Relaxed structures: Al2AsSb

One point defect at a time was put into Al2AsSb: Al vacancy (next to 1 As and 3 Sb); Al-on-As antisite. The perfect cell has 28 atoms. Its lattice was held, and the atoms relaxed.

A neutral Al vacancy (next to 1 As and 3 Sb) in Al2AsSb (R3m), 28-atom cell, relaxed in PBE (VASP):
{"group": "R3", "cell": {"a": 11.194, "c": 20.763}, "sites": [["Al", "3a", 0, 0, 0.5776], ["Al", "9b", 0.0473, 0.2354, 0.2429], ["Al", "9b", 0.0576, 0.2483, 0.7317], ["Al", "9b", 0.1445, 0.728, 0.0666], ["Al", "9b", 0.1492, 0.7128, 0.5773], ["As", "3a", 0, 0, 0.9526], ["As", "9b", 0.048, 0.2399, 0.6117], ["As", "9b", 0.1418, 0.716, 0.9468], ["Sb", "3a", 0, 0, 0.447], ["Sb", "9b", 0.0357, 0.1962, 0.1122], ["Sb", "9b", 0.1458, 0.7226, 0.4466]]}

A neutral Al-on-As antisite in Al2AsSb (R3m), 28-atom cell, spin-polarized, relaxed in PBE (VASP):
{"group": "R3", "cell": {"a": 11.194, "c": 20.763}, "sites": [["Al", "3a", 0, 0, 0.068], ["Al", "3a", 0, 0, 0.5771], ["Al", "3a", 0, 0, 0.9396], ["Al", "9b", 0.0436, 0.2365, 0.2432], ["Al", "9b", 0.0464, 0.2349, 0.7323], ["Al", "9b", 0.1376, 0.7172, 0.5804], ["Al", "9b", 0.1427, 0.7122, 0.0638], ["As", "9b", 0.043, 0.2331, 0.6128], ["As", "9b", 0.1425, 0.7085, 0.9447], ["Sb", "3a", 0, 0, 0.4478], ["Sb", "9b", 0.0485, 0.2412, 0.1129], ["Sb", "9b", 0.1413, 0.7142, 0.4491]]}
